Crystal record: Nb3AlC (Pm-3m)

This crystal was built from Ti3AlC (Pm-3m) by replacing Ti by Nb.

We optimised the atoms and lattice with plane-wave r2SCAN in our DFT code, keeping the symmetry. For comparison we relaxed it with the hybrid HSE06 (our DFT code), PBEsol (our DFT code) and the machine-learned potential PET-OMat-S.

Computing times, on virtual CPUs of a shared AMD EPYC server
Method | k-points | One run
r2SCAN (our DFT code) | 9×9×9 | 20 s on 1 CPU
r2SCAN (VASP) | 9×9×9 | not given
PBEsol (our DFT code) | 9×9×9 | 9 s on 1 CPU
LAK (VASP) | 9×9×9 | not given
HSE06 (our DFT code) | 7×7×7 | 40 s on 2 CPUs
PET-OMat-S | n/a | under 1 s on 1 CPU
PBEsol+DMFT (w2dynamics) | 16×16×16 | not given
One run is the wall time to compute the 5-atom cell from scratch, at fixed geometry with those k-points, plus any analysis of its bands, orbitals and charges, which differs between methods. DMFT's k-points and times are for primitive cells, which can have fewer atoms, and one run covers its bands and all the iterations of its loop.

A machine-learned potential finds that this structure, once disturbed, distorts and gains at least 81 meV per atom. The formation energy's elemental references include diamond-cubic C. HSE06 tends to make a metal's bands too wide and its moments too large, so a GGA is often nearer to measurement. The density of states is a broadened average over interpolated bands, and can be 20% or more from the value at the Fermi level itself.

Formation energy (eV/atom): r2SCAN gives −0.256, HSE06 gives −0.272, PBEsol gives −0.226, PET-OMat-S gives −0.200
Volume per atom (Å³): r2SCAN gives 15.78, HSE06 gives 15.55, PBEsol gives 15.48, PET-OMat-S gives 15.99
Bulk modulus (GPa): PBEsol gives 201
Density of states at E_F (states/eV per atom): r2SCAN gives 1.28, HSE06 gives 1.01, PBEsol gives 1.29
Shear modulus (GPa): PBEsol gives 28
Debye temperature from elasticity (K): PBEsol gives 276
Highest phonon at Γ (cm⁻¹): r2SCAN gives 668, HSE06 gives 699, PBEsol gives 692, PET-OMat-S gives 650

It has no band gap in r2SCAN, and the states at the Fermi level are mainly Nb d. It has none in HSE06 either. Dynamical mean-field theory (PBEsol+DMFT in w2dynamics; U = 3 eV and J = 0.48 eV on Nb d) describes the paramagnet at 600 K. Such results depend on U and J. The paramagnet is a Fermi liquid. It has a mass enhancement of 1.1 and no large unscreened d moment.

At 0 K, r2SCAN finds no imaginary vibration at the zone centre, though HSE06 finds it unstable against strain.

The crystal is cubic (Pm-3m). Its primitive cell in extended XYZ format, in Å:
5
Lattice="4.2892 0 0 0 4.2892 0 0 0 4.2892" pbc="T T T"
C 2.145 2.145 2.145
Al 0 0 0
Nb 0 2.145 2.145
Nb 2.145 0 2.145
Nb 2.145 2.145 0